Relaxed structures: LiAsSe2

One point defect at a time was put into LiAsSe2: Se-on-As antisite; Se vacancy (6-fold site); Li interstitial. The perfect cell has 32 atoms. Its lattice was held, and the atoms relaxed.

LiAsSe2 (C2/m), relaxed in PBEsol:
{"group": "C2/m", "cell": {"a": 7.697, "b": 7.679, "c": 5.569, "beta": 93.32}, "sites": [["As", "4i", 0.2228, 0, 0.5864], ["Li", "4g", 0, 0.2513, 0], ["Se", "4h", 0, 0.2445, 0.5], ["Se", "4i", 0.2482, 0.5, 0.9932]]}

LiAsSe2 (C2/m), relaxed in r2SCAN+rVV10:
{"group": "C2/m", "cell": {"a": 7.852, "b": 7.854, "c": 5.656, "beta": 94.67}, "sites": [["As", "4i", 0.2149, 0, 0.5894], ["Li", "4g", 0, 0.2531, 0], ["Se", "4h", 0, 0.2354, 0.5], ["Se", "4i", 0.2488, 0.5, 0.9988]]}

A neutral Se-on-As antisite in LiAsSe2 (C2/m), 32-atom cell, relaxed in r2SCAN:
32
Lattice="-5.4211 -5.2309 5.5656 -5.4324 6.0109 5.5306 -5.8156 5.2479 -5.9049" pbc="T T T"
Se -7.003 4.173 -2.571
Se -9.834 1.421 -0.251
Se -7.104 4.148 -0.282
Li -9.938 4.208 -0.346
Se -9.84 7.06 -0.283
Li -7.046 1.313 -0.249
Se -4.197 1.411 -0.095
As -9.993 7.031 2.046
As -9.921 1.412 2.088
As -4.304 1.336 2.235
Se -12.371 1.633 2.517
Se -9.821 4.574 2.511
Se -12.448 7.104 2.477
Se -9.718 -1.022 2.605
Se -6.775 1.524 2.613
Se -4.249 -1.103 2.75
As -12.272 4.522 2.937
As -6.845 -0.911 3.117
As -6.687 4.678 3.154
Li -15.209 4.615 5.243
Li -12.474 1.842 5.344
Se -12.443 4.551 5.26
Li -9.603 -1.032 5.439
Se -6.893 -1.004 5.445
Li -9.618 4.597 5.421
Li -6.833 -3.769 5.521
Se -9.632 1.813 5.454
Li -6.848 1.825 5.514
Se -6.842 4.6 5.467
As -9.757 1.765 7.776
Se -12.228 1.896 8.191
Se -9.643 -0.691 8.277

A neutral Se-on-As antisite in LiAsSe2 (C2/m), 32-atom cell, relaxed in PBEsol:
32
Lattice="-5.3218 -5.1328 5.5333 -5.3028 5.7388 5.3782 -5.5489 5.1233 -5.7392" pbc="T T T"
Se -6.787 3.994 -2.502
Se -9.489 6.796 -0.311
Se -9.51 1.35 -0.227
Li -6.804 1.282 -0.153
Se -6.842 4.016 -0.178
Li -9.576 4.056 -0.245
Li -6.784 6.79 -0.21
Se -4.063 1.365 -0.13
Li -4.069 4.072 -0.12
As -9.585 6.78 2.033
As -9.581 1.356 2.12
As -4.158 1.347 2.214
Se -9.436 4.299 2.518
Se -12.114 6.862 2.477
Se -6.653 1.513 2.61
Se -12.077 1.551 2.561
Se -4.094 -1.165 2.744
Se -9.405 -1.124 2.65
As -11.98 4.287 2.937
As -6.683 -1.016 3.113
As -6.553 4.413 3.074
Li -14.787 4.363 5.222
Se -9.369 1.674 5.327
Se -12.096 4.327 5.28
Li -9.374 4.377 5.327
Li -6.668 1.668 5.417
Se -6.67 4.374 5.405
Li -6.686 -3.745 5.492
Se -6.721 -1.053 5.459
As -9.464 1.657 7.667
Se -11.992 1.792 8.081
Se -9.347 -0.856 8.169

A neutral Se-on-As antisite in LiAsSe2 (C2/m), 32-atom cell, relaxed in r2SCAN+rVV10:
32
Lattice="-5.3794 -5.1906 5.5256 -5.377 5.9148 5.4574 -5.7221 5.195 -5.8267" pbc="T T T"
Se -6.935 4.093 -2.542
Se -9.714 1.392 -0.254
Li -9.804 4.15 -0.313
Se -9.714 6.962 -0.298
Li -6.956 1.299 -0.218
Se -7.006 4.098 -0.243
Li -6.959 6.957 -0.218
Se -4.146 1.389 -0.113
Li -4.15 4.145 -0.124
As -9.854 6.937 2.032
As -9.803 1.38 2.083
As -4.249 1.326 2.218
Se -12.255 1.614 2.513
Se -9.679 4.478 2.497
Se -12.318 7.02 2.465
Se -9.588 -1.056 2.602
Se -6.721 1.518 2.596
Se -4.183 -1.122 2.736
As -12.143 4.426 2.921
As -6.79 -0.931 3.099
As -6.621 4.595 3.115
Li -15.038 4.523 5.206
Se -12.303 4.466 5.245
Se -6.828 -1.014 5.427
Se -9.527 1.766 5.379
Li -9.515 4.516 5.364
Se -6.766 4.526 5.428
Li -6.774 -3.748 5.481
Li -6.778 1.776 5.455
As -9.647 1.724 7.702
Se -12.126 1.861 8.111
Se -9.527 -0.74 8.198

A neutral Se vacancy (6-fold site) in LiAsSe2 (C2/m), 32-atom cell, relaxed in r2SCAN:
31
Lattice="-5.4211 -5.2309 5.5656 -5.4324 6.0109 5.5306 -5.8156 5.2479 -5.9049" pbc="T T T"
Se -4.552 4.095 -2.958
As -6.978 4.27 -2.593
Se -7.083 4.215 -0.27
Se -9.807 7.065 -0.257
Li -9.833 9.843 -0.327
Se -9.821 1.399 -0.248
Li -7.03 1.446 -0.24
Li -7.036 7.043 -0.234
Li -4.116 4.119 -0.137
Li -9.82 4.171 -0.102
Li -1.462 1.464 -0.049
Se -4.266 1.231 0.101
As -10.011 1.348 2.066
As -9.964 7.001 2.054
As -4.599 1.092 2.436
Se -12.445 1.519 2.452
Se -9.83 4.511 2.546
Se -12.442 7.126 2.459
Se -6.958 1.636 2.641
Se -6.839 7.126 2.652
As -6.425 -0.715 2.943
As -12.335 4.662 2.95
As -6.684 4.707 3.125
Li -9.579 4.589 5.202
Se -6.642 -0.97 5.282
Se -12.476 4.582 5.262
Se -6.813 4.594 5.441
Li -6.864 1.804 5.524
Se -9.632 1.859 5.46
As -9.764 1.831 7.782
Se -9.606 -0.581 8.233

A neutral Se vacancy (6-fold site) in LiAsSe2 (C2/m), 32-atom cell, relaxed in r2SCAN+rVV10:
31
Lattice="-5.3794 -5.1906 5.5256 -5.377 5.9148 5.4574 -5.7221 5.195 -5.8267" pbc="T T T"
Se -4.456 4.027 -2.924
As -6.877 4.201 -2.555
Se -9.703 1.381 -0.255
Se -9.681 6.966 -0.276
Li -9.708 9.717 -0.323
Li -6.948 1.414 -0.22
Se -6.975 4.157 -0.231
Li -6.938 6.945 -0.231
Li -9.685 4.13 -0.109
Li -4.055 4.059 -0.135
Li -1.449 1.45 -0.048
Se -4.21 1.221 0.071
As -9.83 6.915 2.04
As -9.892 1.348 2.06
As -4.52 1.065 2.408
Se -12.319 7.043 2.442
Se -12.321 1.514 2.451
Se -9.688 4.41 2.53
Se -6.882 1.601 2.623
Se -6.793 7.043 2.618
As -6.357 -0.753 2.935
As -12.208 4.569 2.931
As -6.643 4.628 3.094
Se -12.336 4.497 5.248
Li -9.496 4.495 5.175
Se -6.591 -0.984 5.274
Se -9.532 1.79 5.387
Se -6.754 4.516 5.412
Li -6.79 1.761 5.467
As -9.652 1.769 7.71
Se -9.495 -0.638 8.164

A neutral Li interstitial in LiAsSe2 (C2/m), 32-atom cell, relaxed in r2SCAN:
33
Lattice="-5.4211 -5.2309 5.5656 -5.4324 6.0109 5.5306 -5.8156 5.2479 -5.9049" pbc="T T T"
As -6.828 4.343 -2.7
Li -8.617 2.584 -1.846
Se -7.137 4.111 -0.369
Se -9.944 1.312 -0.254
Se -9.793 7.123 -0.254
Li -9.823 9.832 -0.332
Li -9.979 4.489 -0.167
Li -6.771 1.278 -0.06
Li -1.425 1.426 -0.052
Se -4.136 1.459 -0.065
As -9.876 1.457 2.085
As -9.919 7.068 2.079
As -4.268 1.412 2.267
Se -12.439 7.077 2.368
Se -12.375 1.558 2.504
Se -9.869 4.572 2.535
Se -4.272 -1.097 2.639
Se -9.792 -1.026 2.59
Se -6.778 1.478 2.638
Se -6.849 7.081 2.631
Se -4.269 4.499 2.717
As -12.361 4.632 2.946
As -6.736 -0.999 3.133
As -6.772 4.593 3.116
Li -12.472 1.857 5.338
Se -12.458 4.624 5.278
Li -9.588 -1.029 5.434
Se -9.674 1.771 5.437
Se -6.896 4.546 5.437
Li -9.64 4.561 5.389
Se -6.821 -1.018 5.466
Li -6.883 1.801 5.481
As -9.811 1.71 7.756

A neutral Li interstitial in LiAsSe2 (C2/m), 32-atom cell, relaxed in PBEsol:
33
Lattice="-5.3218 -5.1328 5.5333 -5.3028 5.7388 5.3782 -5.5489 5.1233 -5.7392" pbc="T T T"
As -6.586 4.19 -2.637
Li -8.285 2.526 -1.661
Se -6.844 4.011 -0.258
Se -9.481 6.85 -0.289
Li -9.503 9.49 -0.312
Se -9.593 1.269 -0.155
Li -4.065 4.041 -0.15
Li -6.814 6.792 -0.242
Se -4.01 1.374 -0.107
Li -9.639 4.261 -0.1
Li -6.604 1.223 0.001
Li -1.371 1.35 -0.042
As -9.521 6.857 2.062
As -4.081 1.412 2.243
As -9.484 1.456 2.197
Se -12.092 6.822 2.361
Se -12.105 1.5 2.524
Se -9.478 4.263 2.541
Se -9.455 -1.153 2.613
Se -4.13 -1.147 2.626
Se -6.69 1.472 2.634
Se -4.067 4.249 2.641
Se -6.699 6.883 2.554
As -12.031 4.372 2.942
As -6.619 4.347 3.048
As -6.598 -1.066 3.122
Se -9.407 1.635 5.293
Se -12.122 4.354 5.289
Li -9.403 4.354 5.296
Li -6.69 1.639 5.386
Se -6.717 4.327 5.393
Se -6.694 -1.079 5.47
As -9.513 1.607 7.624

A neutral Li interstitial in LiAsSe2 (C2/m), 32-atom cell, relaxed in r2SCAN+rVV10:
33
Lattice="-5.3794 -5.1906 5.5256 -5.377 5.9148 5.4574 -5.7221 5.195 -5.8267" pbc="T T T"
As -6.736 4.287 -2.666
Li -8.49 2.564 -1.798
Se -7.025 4.077 -0.323
Se -9.676 7.014 -0.273
Li -9.7 9.7 -0.324
Se -9.807 1.3 -0.231
Li -9.851 4.39 -0.155
Li -6.722 1.257 -0.051
Se -4.095 1.427 -0.087
Li -1.408 1.4 -0.048
As -9.741 1.443 2.107
As -9.776 6.973 2.061
As -4.213 1.404 2.246
Se -12.297 6.979 2.358
Se -12.266 1.534 2.492
Se -9.72 4.46 2.525
Se -9.667 -1.067 2.579
Se -4.221 -1.105 2.626
Se -6.74 1.477 2.624
Se -6.784 7.008 2.594
Se -4.191 4.413 2.681
As -12.223 4.535 2.929
As -6.683 -1.011 3.114
As -6.702 4.512 3.079
Li -12.342 1.783 5.295
Se -12.325 4.525 5.26
Li -9.541 4.491 5.333
Li -9.512 -1.05 5.389
Se -6.77 -1.036 5.445
Se -9.564 1.729 5.361
Li -6.802 1.749 5.424
Se -6.817 4.475 5.403
As -9.701 1.669 7.677
